Relaxed structures: BaSrTi2O6

Shear strain was applied to BaSrTi2O6 between [001] and [100]. The strain is the decrease of the right angle between them, in hundredths of a radian. Indices refer to the conventional cell of the ordered crystal (I4mm). On the cubic axes of the simpler crystal in which Sr and Ba aren't told apart, [001] is of the type <100> and [100] is of the type <110>. Only the atoms relaxed in the strained cells.

BaSrTi2O6 (I4mm), +1.5% shear strain between [001] and [100], relaxed in PBE (Quantum ESPRESSO):
{"group": "Cm", "cell": {"a": 9.848, "b": 5.607, "c": 5.607, "beta": 123.84}, "sites": [["Ba", "2a", 0.208, 0.5, 0.704], ["O", "2a", 0.2248, 0.5, 0.2281], ["O", "2a", 0.2249, 0, 0.7294], ["O", "4b", 0.47, 0.252, 0.2257], ["O", "4b", 0.4718, 0.2512, 0.7309], ["Sr", "2a", 0.1989, 0, 0.1894], ["Ti", "2a", 0.4498, 0.5, 0.4377], ["Ti", "2a", 0.4499, 0, 0.9383]]}

BaSrTi2O6 (I4mm), +1.5% shear strain between [001] and [100], relaxed in LDA (SIESTA):
{"group": "Cm", "cell": {"a": 9.505, "b": 5.522, "c": 5.522, "beta": 124.65}, "sites": [["Ba", "2a", 0.2872, 0, 0.2886], ["O", "2a", 0.2839, 0, 0.7821], ["O", "2a", 0.284, 0.5, 0.2819], ["O", "4b", 0.0337, 0.2495, 0.2809], ["O", "4b", 0.0344, 0.2497, 0.7825], ["Sr", "2a", 0.2888, 0.5, 0.792], ["Ti", "2a", 0.0399, 0, 0.5444], ["Ti", "2a", 0.0399, 0.5, 0.0442]]}

BaSrTi2O6 (I4mm), +3% shear strain between [001] and [100], relaxed in PBE (Quantum ESPRESSO):
{"group": "Cm", "cell": {"a": 9.778, "b": 5.607, "c": 5.607, "beta": 123.25}, "sites": [["Ba", "2a", 0.2079, 0.5, 0.7031], ["O", "2a", 0.2247, 0.5, 0.2281], ["O", "2a", 0.2249, 0, 0.7318], ["O", "4b", 0.4706, 0.2519, 0.2269], ["O", "4b", 0.4717, 0.2513, 0.7315], ["Sr", "2a", 0.1983, 0, 0.1868], ["Ti", "2a", 0.4496, 0.5, 0.4363], ["Ti", "2a", 0.4499, 0, 0.9373]]}

BaSrTi2O6 (I4mm), +3% shear strain between [001] and [100], relaxed in LDA (SIESTA):
{"group": "Cm", "cell": {"a": 9.438, "b": 5.522, "c": 5.522, "beta": 124.07}, "sites": [["Ba", "2a", 0.2876, 0, 0.2895], ["O", "2a", 0.2836, 0, 0.7811], ["O", "2a", 0.2836, 0.5, 0.28], ["O", "4b", 0.0331, 0.2493, 0.2793], ["O", "4b", 0.0339, 0.2497, 0.7811], ["Sr", "2a", 0.2898, 0.5, 0.7944], ["Ti", "2a", 0.0407, 0.5, 0.0469], ["Ti", "2a", 0.0408, 0, 0.5471]]}

BaSrTi2O6 (I4mm), +4.5% shear strain between [001] and [100], relaxed in PBE (Quantum ESPRESSO):
{"group": "Cm", "cell": {"a": 9.709, "b": 5.607, "c": 5.608, "beta": 122.66}, "sites": [["Ba", "2a", 0.2923, 0, 0.2978], ["O", "2a", 0.275, 0.5, 0.2656], ["O", "2a", 0.2753, 0, 0.7722], ["O", "4b", 0.0285, 0.2485, 0.2682], ["O", "4b", 0.0286, 0.2482, 0.772], ["Sr", "2a", 0.3024, 0.5, 0.8156], ["Ti", "2a", 0.0503, 0.5, 0.0634], ["Ti", "2a", 0.0505, 0, 0.5649]]}

BaSrTi2O6 (I4mm), +4.5% shear strain between [001] and [100], relaxed in LDA (SIESTA):
{"group": "Cm", "cell": {"a": 9.37, "b": 5.522, "c": 5.523, "beta": 123.5}, "sites": [["Ba", "2a", 0.2877, 0, 0.2902], ["O", "2a", 0.2833, 0, 0.7801], ["O", "2a", 0.2834, 0.5, 0.2791], ["O", "4b", 0.0326, 0.2491, 0.2778], ["O", "4b", 0.0338, 0.2498, 0.7803], ["Sr", "2a", 0.2904, 0.5, 0.7968], ["Ti", "2a", 0.0411, 0, 0.5489], ["Ti", "2a", 0.0412, 0.5, 0.0487]]}
